Relaxed structures: Sr3ScFe2O9

In Sr3ScFe2O9, one Sr atom in 9 (site 2 of 2) was replaced by Ba or La. All runs used one cell of 45 atoms, in which the atoms and the lattice relaxed.

Sr3ScFe2O9 (P-3m1), spin-polarized, relaxed in r2SCAN:
{"group": "P-3m1", "cell": {"a": 5.488, "c": 6.738}, "sites": [["Fe", "2d", "1/3", "2/3", 0.8344], ["O", "3e", 0, 0.5, 0], ["O", "6i", 0.1741, 0.3482, 0.679], ["Sc", "1b", 0, 0, 0.5], ["Sr", "1a", 0, 0, 0], ["Sr", "2d", "1/3", "2/3", 0.325]]}

Sr3ScFe2O9 (P-3m1), spin-polarized, relaxed in PBEsol (doubtful):
{"group": "P-3m1", "cell": {"a": 5.413, "c": 6.671}, "sites": [["Fe", "2d", "1/3", "2/3", 0.1627], ["O", "3e", 0, 0.5, 0], ["O", "6i", 0.1753, 0.3507, 0.3199], ["Sc", "1b", 0, 0, 0.5], ["Sr", "1a", 0, 0, 0], ["Sr", "2d", "1/3", "2/3", 0.6754]]}

Ba substituting for Sr (site 2 of 2) in Sr3ScFe2O9 (P-3m1), 1 in 9, spin-polarized, relaxed in r2SCAN:
{"group": "R3", "cell": {"a": 9.53, "c": 20.279}, "sites": [["Ba", "3a", 0, 0, 0.2236], ["Fe", "3a", 0, 0, 0.0543], ["Fe", "3a", 0, 0, 0.3893], ["Fe", "3a", 0, 0, 0.722], ["Fe", "9b", 0.0022, 0.334, 0.6115], ["O", "9b", 0.0008, 0.4938, 0.2267], ["O", "9b", 0.001, 0.8388, 0.1055], ["O", "9b", 0.0015, 0.842, 0.4405], ["O", "9b", 0.0027, 0.1669, 0.6675], ["O", "9b", 0.0051, 0.4943, 0.5594], ["O", "9b", 0.1601, 0.1572, 0.7738], ["O", "9b", 0.1618, 0.3386, 0.2268], ["O", "9b", 0.1639, 0.4965, 0.0013], ["O", "9b", 0.1676, 0.002, 0.9994], ["Sc", "9b", 0.0002, 0.6658, 0.1665], ["Sr", "3a", 0, 0, 0.5591], ["Sr", "3a", 0, 0, 0.8912], ["Sr", "9b", 0.0001, 0.333, 0.7745], ["Sr", "9b", 0.0007, 0.6669, 0.3335]]}

Ba substituting for Sr (site 2 of 2) in Sr3ScFe2O9 (P-3m1), 1 in 9, spin-polarized, relaxed in PBEsol (doubtful):
{"group": "R3", "cell": {"a": 9.4, "c": 20.072}, "sites": [["Ba", "3a", 0, 0, 0.224], ["Fe", "3a", 0, 0, 0.0534], ["Fe", "3a", 0, 0, 0.3882], ["Fe", "3a", 0, 0, 0.721], ["Fe", "9b", 0.0019, 0.3334, 0.6124], ["O", "9b", 0.0002, 0.4928, 0.227], ["O", "9b", 0.0009, 0.8428, 0.4403], ["O", "9b", 0.001, 0.8408, 0.1052], ["O", "9b", 0.0024, 0.1677, 0.667], ["O", "9b", 0.0047, 0.4928, 0.5599], ["O", "9b", 0.1589, 0.1571, 0.7733], ["O", "9b", 0.1599, 0.3382, 0.227], ["O", "9b", 0.1644, 0.4971, 0.0015], ["O", "9b", 0.167, 0.0018, 0.9997], ["Sc", "9b", 0.0001, 0.6658, 0.1665], ["Sr", "3a", 0, 0, 0.5588], ["Sr", "3a", 0, 0, 0.8916], ["Sr", "9b", 0.0002, 0.6668, 0.3335], ["Sr", "9b", 0.0005, 0.3336, 0.441]]}

La substituting for Sr (site 2 of 2) in Sr3ScFe2O9 (P-3m1), 1 in 9, spin-polarized, relaxed in r2SCAN:
{"group": "R3", "cell": {"a": 9.533, "c": 20.228}, "sites": [["Fe", "3a", 0, 0, 0.0552], ["Fe", "3a", 0, 0, 0.3891], ["Fe", "3a", 0, 0, 0.7218], ["Fe", "9b", 0.0004, 0.3342, 0.2785], ["La", "3a", 0, 0, 0.2254], ["O", "9b", 0.0008, 0.1624, 0.3322], ["O", "9b", 0.0014, 0.1682, 0.0002], ["O", "9b", 0.0014, 0.8404, 0.7735], ["O", "9b", 0.0066, 0.4972, 0.8927], ["O", "9b", 0.1583, 0.1579, 0.1093], ["O", "9b", 0.1583, 0.3339, 0.559], ["O", "9b", 0.1596, 0.1582, 0.4403], ["O", "9b", 0.1641, 0.3396, 0.8932], ["O", "9b", 0.1664, 0.4979, 0.3324], ["Sc", "9b", 0.0018, 0.6682, 0.4996], ["Sr", "3a", 0, 0, 0.558], ["Sr", "3a", 0, 0, 0.8912], ["Sr", "9b", 0, 0.3338, 0.442], ["Sr", "9b", 0.001, 0.6676, 0.6669]]}
